Crystal record: Gd4NSe3Cl3 (P63mc)

The starting structure is that of La4NS3Cl3 (P63mc), with La replaced by Gd, and S replaced by Se.

VASP relaxed the atoms and the lattice in PBE+U, with PBE PAW potentials (N, Cl, Se, Gd), a 520 eV cutoff, Gaussian smearing of 0.05 eV, U = 6 eV on Gd f and 3×3×3 k-points along the computed cell's own vectors. The spins are collinear and spin–orbit coupling is left out, so no moment has an orbital part. An atom's moment is the part within a sphere round it, so the atoms' moments needn't add up to the cell's. In a test, a search of spin orders like the one below ended with antiparallel spins for three in four known antiferromagnets, and with parallel ones for seven in eight ferromagnets.

Computing times, on virtual CPUs of a shared Intel Xeon server
Method | k-points | Work | Runs | Total CPU time
PBE+U (VASP) | 3×3×3 | 1 cell of 22 atoms, relaxed | 5 | 18 h
A total includes any relaxation, mostly from another method's geometry, and further runs for band edges, spin states, other properties or references, whose cells and meshes can differ.

The PBE+U formation energy is against the pure elements, each relaxed by the same method. It includes the fitted corrections of Wang et al. (2021) that the Materials Project uses: −0.361 eV for each N, −0.614 eV for each Cl and −0.472 eV for each Se. In a test on known compounds, such values lay typically 0.05 eV per atom from measured enthalpies, and over 0.18 in one case of ten. It doesn't show whether the crystal is stable against other compounds.

Property | Method and value
Net spin moment of the 22-atom cell | PBE+U gives 0.00 μB
Formation energy | PBE+U gives −2.309 eV/atom
Volume | PBE+U gives 23.85 Å³ per atom

In PBE+U the state given has antiparallel spins that cancel, and a gap at the computed k-points. Its spins started with sizes of 7 μB on Gd. The crystal was first relaxed from a start with parallel spins, and two other patterns of signs were then tried at that geometry. The lower lay 1 meV per atom of Gd below the first state, so it was relaxed in its turn and is the one given. The first had parallel spins, with a net moment of 56.00 μB for this cell. So small a difference leaves the true order open. The relaxation kept the symmetry of the atoms and their starting spins. Any distortions of under 0.02 Å were then averaged out.

The crystal is hexagonal (P63mc). Its 22-atom cell in fractional coordinates:
a, b, c = 9.324, 9.324, 6.967 Å; α, β, γ = 90°, 90°, 120°
N 0.6667 0.3333 0.8706
N 0.3333 0.6667 0.3706
Cl 0.7423 0.8711 0.6354
Cl 0.8711 0.7423 0.1354
Cl 0.1289 0.2577 0.6354
Cl 0.2577 0.1289 0.1354
Cl 0.1289 0.8711 0.6354
Cl 0.8711 0.1289 0.1354
Se 0.5318 0.0637 0.468
Se 0.9363 0.4682 0.468
Se 0.0637 0.5318 0.968
Se 0.4682 0.9363 0.968
Se 0.4682 0.5318 0.968
Se 0.5318 0.4682 0.468
Gd 0.405 0.2025 0.7626
Gd 0.7975 0.595 0.7626
Gd 0.6667 0.3333 0.2011
Gd 0.2025 0.405 0.2626
Gd 0.2025 0.7975 0.2626
Gd 0.595 0.7975 0.2626
Gd 0.7975 0.2025 0.7626
Gd 0.3333 0.6667 0.7011

Spin moments in μB, in the same order of atoms:
PBE+U: −0.07 0.07 0.00 0.00 0.00 0.00 0.00 0.00 −0.02 −0.02 0.02 0.02 0.02 −0.02 6.86 6.86 6.86 −6.86 −6.86 −6.86 6.86 −6.86